Relaxed structures: W2Se3Te

One point defect at a time was put into W2Se3Te: W vacancy (site 4 of 4); Se interstitial. The perfect cell has 24 atoms. Its lattice was held, and the atoms relaxed.

W2Se3Te (Pmm2), relaxed in r2SCAN+rVV10:
{"group": "Pmm2", "cell": {"a": 3.358, "b": 13.522, "c": 5.809}, "sites": [["Se", "2g", 0, 0.3781, 0.3318], ["Se", "2h", 0.5, 0.1235, 0.1691], ["Se", "2h", 0.5, 0.3785, 0.8329], ["Te", "2g", 0, 0.1365, 0.6662], ["W", "1a", 0, 0, 0.3248], ["W", "1b", 0, 0.5, 0.6653], ["W", "1c", 0.5, 0, 0.8439], ["W", "1d", 0.5, 0.5, 0.1662]]}

W2Se3Te (Pmm2), relaxed in rVV10:
{"group": "Pmm2", "cell": {"a": 3.413, "b": 13.551, "c": 5.901}, "sites": [["Se", "2g", 0, 0.3761, 0.3318], ["Se", "2h", 0.5, 0.1256, 0.1689], ["Se", "2h", 0.5, 0.3765, 0.8332], ["Te", "2g", 0, 0.1385, 0.6661], ["W", "1a", 0, 0, 0.3244], ["W", "1b", 0, 0.5, 0.6653], ["W", "1c", 0.5, 0, 0.8439], ["W", "1d", 0.5, 0.5, 0.1665]]}

A neutral W vacancy (site 4 of 4) in W2Se3Te (Pmm2), 24-atom cell, relaxed in r2SCAN+rVV10:
{"group": "Amm2", "cell": {"a": 13.522, "b": 6.716, "c": 11.618}, "sites": [["Se", "4c", 0.378, 0, 0.3345], ["Se", "4c", 0.3785, 0, 0.8349], ["Se", "8f", 0.1306, 0.246, 0.4124], ["Se", "8f", 0.3782, 0.2499, 0.5845], ["Te", "4c", 0.1225, 0, 0.1636], ["Te", "4c", 0.1355, 0, 0.6787], ["W", "2a", 0, 0, 0.3542], ["W", "2b", 0.5, 0, 0.1679], ["W", "2b", 0.5, 0, 0.6679], ["W", "4d", 0, 0.2234, 0.5628], ["W", "4e", 0.5, 0.2495, 0.4178]]}

A neutral W vacancy (site 4 of 4) in W2Se3Te (Pmm2), 24-atom cell, relaxed in rVV10:
{"group": "Amm2", "cell": {"a": 13.551, "b": 6.825, "c": 11.802}, "sites": [["Se", "4c", 0.3759, 0, 0.3344], ["Se", "4c", 0.3766, 0, 0.835], ["Se", "8f", 0.1321, 0.2456, 0.4127], ["Se", "8f", 0.3762, 0.2499, 0.5844], ["Te", "4c", 0.1242, 0, 0.1629], ["Te", "4c", 0.139, 0, 0.6785], ["W", "2a", 0, 0, 0.3534], ["W", "2b", 0.5, 0, 0.1679], ["W", "2b", 0.5, 0, 0.6679], ["W", "4d", 0, 0.2208, 0.5635], ["W", "4e", 0.5, 0.2493, 0.4178]]}

A neutral Se interstitial in W2Se3Te (Pmm2), 24-atom cell, relaxed in r2SCAN+rVV10:
25
Lattice="-3.358 0 -5.809 3.358 0 -5.809 0 -13.5221 0" pbc="T T T"
Se 0.012 -8.735 -9.7
Se 0.034 -5.603 -9.682
W 0.122 -13.294 -9.641
Te 0.049 -11.49 -7.681
W 0.002 -7.119 -7.721
Te 0.084 -1.675 -7.694
Se -1.685 -8.724 -6.788
Se 1.7 -8.731 -6.787
Se 1.67 -5.456 -6.79
Se -1.669 -5.427 -6.788
W -1.609 -13.359 -6.66
W 1.755 -13.304 -6.737
W -1.637 -7.114 -4.872
W 1.656 -7.12 -4.864
Se 1.742 -11.682 -4.779
Se -1.61 -11.641 -4.795
Se -1.613 -1.48 -4.756
Se 1.729 -1.247 -4.785
Se 2.45 -3.424 -4.451
Se 0.007 -8.746 -3.879
Se 0.001 -5.448 -3.898
W 0.007 -13.303 -3.829
W 0.004 -7.078 -1.954
Te 0.09 -11.494 -1.876
Te 0.067 -1.696 -1.889

A neutral Se interstitial in W2Se3Te (Pmm2), 24-atom cell, relaxed in rVV10:
25
Lattice="-3.4125 0 -5.9012 3.4125 0 -5.9012 0 -13.5509 0" pbc="T T T"
W 0.118 -13.328 -9.796
Se 0.033 -8.766 -9.847
Se 0.071 -5.605 -9.82
Te 0.03 -11.501 -7.807
W 0.018 -7.126 -7.827
Te 0.067 -1.724 -7.824
W 1.767 -13.341 -6.87
Se -1.702 -8.753 -6.89
Se 1.745 -8.761 -6.886
Se -1.678 -5.396 -6.888
Se 1.712 -5.429 -6.889
W -1.651 -13.407 -6.768
Se 1.75 -11.698 -4.864
Se -1.654 -11.646 -4.88
W -1.635 -7.122 -4.947
W 1.699 -7.128 -4.934
Se 1.728 -1.246 -4.872
Se -1.66 -1.53 -4.834
Se 2.486 -3.438 -4.537
Se 0.021 -5.418 -3.955
W -0.029 -13.338 -3.888
Se 0.027 -8.778 -3.933
W 0.018 -7.075 -1.981
Te 0.081 -11.505 -1.908
Te 0.051 -1.749 -1.925
